Ti4RhCo3 (P4/mmm)

Ti4RhCo3 was built from Sc4RuCo3 (P4/mmm) by replacing Ru by Rh, then replacing Sc by Ti.

Structure relaxed by r2SCAN in the program VASP. Also run on that structure: PBEsol+SOC (VASP). Relaxed separately: PBEsol (VASP) and the machine-learned potential MACE-MPA-0.

Computing times, on virtual CPUs of a shared Intel Xeon server
Method | k-points | One run
r2SCAN (VASP) | 11×11×3 | not given
PBEsol (VASP) | 11×11×3 | not given
PBEsol+SOC (VASP) | 11×11×3 | not given
TASK (VASP) | 11×11×3 | not given
MACE-MPA-0 | n/a | under 1 s on 1 CPU
PBEsol+DMFT (w2dynamics) | 12×12×4 | 13 min on 16 CPUs
One run is the wall time to compute the 8-atom cell from scratch, at fixed geometry with those k-points, plus any analysis of its bands, orbitals and charges, which differs between methods. DMFT's k-points and times are for primitive cells, which can have fewer atoms, and one run covers its bands and all the iterations of its loop.

r2SCAN tends to overstate a metal's moments. The density of states is a broadened average over interpolated bands, and can be 20% or more from the value at the Fermi level itself. The spins were started parallel, and another order may lie lower.

data_Ti4RhCo3
_symmetry_space_group_name_H-M 'P4/mmm'
_symmetry_Int_Tables_number 123
_cell_length_a 3.008
_cell_length_b 3.008
_cell_length_c 12.127
_cell_angle_alpha 90
_cell_angle_beta 90
_cell_angle_gamma 90
loop_
_atom_site_label
_atom_site_fract_x
_atom_site_fract_y
_atom_site_fract_z
Ti1 0 0 0.1226
Ti2 0 0 0.3668
Co1 0.5 0.5 0
Co2 0.5 0.5 0.2467
Rh1 0.5 0.5 0.5

Formation energy (eV/atom): r2SCAN gives −0.530, PBEsol gives −0.494, MACE-MPA-0 gives −0.477
Spin moment per atom (μB): r2SCAN gives 0.43, PBEsol gives 0.18, PBEsol+SOC gives 0.35
Volume per atom (Å³): r2SCAN gives 13.72, PBEsol gives 13.07, MACE-MPA-0 gives 13.70
Bulk modulus (GPa): MACE-MPA-0 gives 165
Density of states at E_F (states/eV per atom): r2SCAN gives 0.76, PBEsol gives 1.16, PBEsol+SOC gives 1.18

It has no band gap in r2SCAN, and the states at the Fermi level are mainly Ti d. Dynamical mean-field theory (PBEsol+DMFT in w2dynamics; U = 7.3 eV and J = 0.88 eV on Co d; U = 4.5 eV and J = 0.67 eV on Rh d; U = 3.7 eV and J = 0.57 eV on Ti d) describes the paramagnet at 600 K. Such results depend on U and J. The paramagnet is a Fermi liquid. It has a mass enhancement of 1.6 and no large unscreened d moment.

At 0 K, MACE-MPA-0 finds no imaginary vibration in a supercell of 32 atoms.